Relaxed structures: Ta2Ru5Co

The amount of Nb in Ta2Ru5Co was varied, by putting it in place of one Ta atom (next to 4 Co and 8 Ru) in cells of 32 and 16 atoms. In each cell the atoms and the lattice relaxed.

Ta2Ru5Co (P4/mmm), relaxed in HSE06:
{"group": "P4/mmm", "cell": {"a": 3.824, "c": 7.6}, "sites": [["Co", "1a", 0, 0, 0], ["Ru", "1b", 0, 0, 0.5], ["Ru", "4i", 0, 0.5, 0.2433], ["Ta", "1c", 0.5, 0.5, 0], ["Ta", "1d", 0.5, 0.5, 0.5]]}

Ta2Ru5Co (P4/mmm), relaxed in HSEsol:
{"group": "P4/mmm", "cell": {"a": 3.795, "c": 7.56}, "sites": [["Co", "1a", 0, 0, 0], ["Ru", "1b", 0, 0, 0.5], ["Ru", "4i", 0, 0.5, 0.2433], ["Ta", "1c", 0.5, 0.5, 0], ["Ta", "1d", 0.5, 0.5, 0.5]]}

Nb substituting for Ta (next to 4 Co and 8 Ru) in Ta2Ru5Co (P4/mmm), 12.5% Nb, relaxed in r2SCAN:
{"group": "I4/mmm", "cell": {"a": 7.684, "c": 15.26}, "sites": [["Co", "8h", 0.2495, 0.2495, 0.5], ["Nb", "2a", 0, 0, 0], ["Ru", "8f", 0.25, 0.25, 0.25], ["Ru", "16n", 0, 0.2501, 0.1218], ["Ru", "16n", 0, 0.2502, 0.3782], ["Ta", "2b", 0, 0, 0.5], ["Ta", "4c", 0, 0.5, 0], ["Ta", "4d", 0, 0.5, 0.25], ["Ta", "4e", 0, 0, 0.25]]}

Nb substituting for Ta (next to 4 Co and 8 Ru) in Ta2Ru5Co (P4/mmm), 12.5% Nb, relaxed in PBEsol:
{"group": "I4/mmm", "cell": {"a": 7.646, "c": 15.208}, "sites": [["Co", "8h", 0.2497, 0.2497, 0.5], ["Nb", "2a", 0, 0, 0], ["Ru", "8f", 0.25, 0.25, 0.25], ["Ru", "16n", 0, 0.2499, 0.1219], ["Ru", "16n", 0, 0.2501, 0.378], ["Ta", "2b", 0, 0, 0.5], ["Ta", "4c", 0, 0.5, 0], ["Ta", "4d", 0, 0.5, 0.25], ["Ta", "4e", 0, 0, 0.25]]}

Nb substituting for Ta (next to 4 Co and 8 Ru) in Ta2Ru5Co (P4/mmm), 12.5% Nb, relaxed in HSE06:
{"group": "I4/mmm", "cell": {"a": 7.644, "c": 15.203}, "sites": [["Co", "8h", 0.2498, 0.2498, 0], ["Nb", "2b", 0, 0, 0.5], ["Ru", "8f", 0.25, 0.25, 0.25], ["Ru", "16n", 0, 0.2498, 0.3783], ["Ru", "16n", 0, 0.2503, 0.1217], ["Ta", "2a", 0, 0, 0], ["Ta", "4c", 0, 0.5, 0], ["Ta", "4d", 0, 0.5, 0.25], ["Ta", "4e", 0, 0, 0.2497]]}

Nb substituting for Ta (next to 4 Co and 8 Ru) in Ta2Ru5Co (P4/mmm), 12.5% Nb, relaxed in HSEsol:
{"group": "I4/mmm", "cell": {"a": 7.587, "c": 15.122}, "sites": [["Co", "8h", 0.2498, 0.2498, 0], ["Nb", "2b", 0, 0, 0.5], ["Ru", "8f", 0.25, 0.25, 0.25], ["Ru", "16n", 0, 0.2498, 0.3783], ["Ru", "16n", 0, 0.2503, 0.1217], ["Ta", "2a", 0, 0, 0], ["Ta", "4c", 0, 0.5, 0], ["Ta", "4d", 0, 0.5, 0.25], ["Ta", "4e", 0, 0, 0.2498]]}

Nb substituting for Ta (next to 4 Co and 8 Ru) in Ta2Ru5Co (P4/mmm), 25% Nb, relaxed in r2SCAN:
{"group": "I4/mmm", "cell": {"a": 5.434, "c": 15.257}, "sites": [["Co", "4c", 0, 0.5, 0], ["Nb", "2a", 0, 0, 0], ["Ru", "4d", 0, 0.5, 0.25], ["Ru", "16m", 0.2498, 0.2498, 0.3781], ["Ta", "2b", 0, 0, 0.5], ["Ta", "4e", 0, 0, 0.2497]]}

Nb substituting for Ta (next to 4 Co and 8 Ru) in Ta2Ru5Co (P4/mmm), 25% Nb, relaxed in PBEsol:
{"group": "I4/mmm", "cell": {"a": 5.409, "c": 15.193}, "sites": [["Co", "4c", 0, 0.5, 0], ["Nb", "2a", 0, 0, 0], ["Ru", "4d", 0, 0.5, 0.25], ["Ru", "16m", 0.25, 0.25, 0.122], ["Ta", "2b", 0, 0, 0.5], ["Ta", "4e", 0, 0, 0.2498]]}

Nb substituting for Ta (next to 4 Co and 8 Ru) in Ta2Ru5Co (P4/mmm), 25% Nb, relaxed in HSE06:
{"group": "I4/mmm", "cell": {"a": 5.403, "c": 15.207}, "sites": [["Co", "4c", 0, 0.5, 0], ["Nb", "2a", 0, 0, 0], ["Ru", "4d", 0, 0.5, 0.25], ["Ru", "16m", 0.2498, 0.2498, 0.3783], ["Ta", "2b", 0, 0, 0.5], ["Ta", "4e", 0, 0, 0.2495]]}

Nb substituting for Ta (next to 4 Co and 8 Ru) in Ta2Ru5Co (P4/mmm), 25% Nb, relaxed in HSEsol:
{"group": "I4/mmm", "cell": {"a": 5.364, "c": 15.118}, "sites": [["Co", "4c", 0, 0.5, 0], ["Nb", "2a", 0, 0, 0], ["Ru", "4d", 0, 0.5, 0.25], ["Ru", "16m", 0.2499, 0.2499, 0.3784], ["Ta", "2b", 0, 0, 0.5], ["Ta", "4e", 0, 0, 0.2496]]}
